Crystal record: Sr2NiAuAl4 (Amm2)

The starting structure is a calculated one from the Open Quantum Materials Database.

How was it computed?
VASP relaxed the cell in r2SCAN, with PBE PAW potentials (Al, Ni, Sr_sv, Au), a 450 eV cutoff, Gaussian smearing of 0.1 eV. A copy was also relaxed with PBEsol (VASP) and the machine-learned potential MACE-MPA-0.

Computing times, on virtual CPUs of a shared Intel Xeon server
Method | k-points | One run
r2SCAN (VASP) | 5×9×9 | not given
r2SCAN (GPAW) | 5×9×9 | 6.5 min on 6 CPUs
PBEsol (VASP) | 5×9×9 | not given
MGGAC (VASP) | 5×9×9 | not given
HSE06 (VASP) | 4×8×8 | not given
MACE-MPA-0 | n/a | under 1 s on 1 CPU
PBEsol+DMFT (w2dynamics) | 8×8×6 | not given
One run is the wall time to compute the 8-atom cell from scratch, at fixed geometry with those k-points, plus any analysis of its bands, orbitals and charges, which differs between methods. HSE06 (VASP) takes its exact exchange from every second k-point along each axis. DMFT's k-points and times are for primitive cells, which can have fewer atoms, and one run covers its bands and all the iterations of its loop.

The properties listed below are for a state with no moment on Ni. The density of states is a broadened average over interpolated bands, and can be 20% or more from the value at the Fermi level itself. The k-mesh alone can make changes of about 3% in the density of states, so its trend here is hardly resolved.

Where are the atoms?
{"space_group": "Amm2 (No. 38)", "abc_angstrom": [7.316, 4.167, 11.587], "angles": [90, 90, 90], "sites": [["Al", "4c", 0.1768, 0, 0.7246], ["Al", "4c", 0.2952, 0, 0.363], ["Ni", "2a", 0, 0, 0.266], ["Sr", "2a", 0, 0, 0.0004], ["Sr", "2b", 0.5, 0, 0.0929], ["Au", "2b", 0.5, 0, 0.8198]]}

What does the calculation predict?
Method | Formation energy (eV/atom) | Volume per atom (Å³) | Bulk modulus (GPa) | Density of states at E_F (states/eV per atom)
r2SCAN | −0.517 | 22.08 | n/a | 0.44
PBEsol | −0.478 | 21.47 | n/a | 0.47
MACE-MPA-0 | −0.454 | 22.02 | 57 | n/a

It has no band gap in r2SCAN. It has none in HSE06 either. Dynamical mean-field theory (PBEsol+DMFT in w2dynamics; U = 8.5 eV and J = 0.93 eV on Ni d) describes the paramagnet at 600 K. Such results depend on U and J. The paramagnet is a Fermi liquid. It has a mass enhancement of 1.0 and no large unscreened d moment.

What is known of its stability?
At 0 K, MACE-MPA-0 finds no imaginary vibration in a supercell of 64 atoms.